Monoclinic SrMgSi2O6 from first principles

This crystal was modelled from CaMgSi2O6 (C2/c) by replacing Ca by Sr.

We optimised the atoms and lattice with plane-wave PBEsol in VASP, keeping the symmetry. We then ran the hybrid PBE0 (VASP) and r2SCAN (VASP) on the result. For comparison we relaxed it with the machine-learned potential MACE-MPA-0.

Computing times, on virtual CPUs of a shared server
Method | k-points | One run
PBEsol (VASP) | 4×4×5 | 3 min on 2 CPUs
r2SCAN (VASP) | 4×4×5 | 5.1 min on 6 CPUs
PBE0 (VASP) | 2×2×3 | 5.9 min on 6 CPUs
MACE-MPA-0 | n/a | under 1 s on 1 CPU
One run is the wall time to compute the 20-atom cell from scratch, at fixed geometry with those k-points, plus any analysis of its bands, orbitals and charges, which differs between methods.

Monoclinic, C2/c (No. 15), with a = 9.843 Å, b = 9.181 Å, c = 5.290 Å, β = 104.9°
O 8f (0.153, 0.515, 0.021), 8f (0.144, 0.253, 0.206), 8f (0.113, 0.081, 0.636)
Mg 4e (0, 0.092, 1/4)
Si 8f (0.218, 0.408, 0.288)
Sr 4e (0, 0.695, 1/4)

Sr has 8 O at 2.49 to 2.72 Å; Mg has 6 O at 2.06 to 2.11 Å; Si has 4 O at 1.60 to 1.70 Å.

Property | Method and value
Band gap (eV) | PBEsol gives 4.90, PBE0 gives 7.56, r2SCAN gives 5.76
Formation energy (eV/atom) | PBEsol gives −3.026
Volume per atom (Å³) | PBEsol gives 11.55, MACE-MPA-0 gives 11.93
Bulk modulus (GPa) | MACE-MPA-0 gives 113
Harmonic-mean electron mass (m_e) | PBEsol gives 0.412, r2SCAN gives 0.424
Harmonic-mean hole mass (m_e) | PBEsol gives 2.14, r2SCAN gives 2.22

In PBEsol the gap is direct; the valence edge is mainly O p.

At 0 K, MACE-MPA-0 finds no imaginary vibration in a supercell of 40 atoms.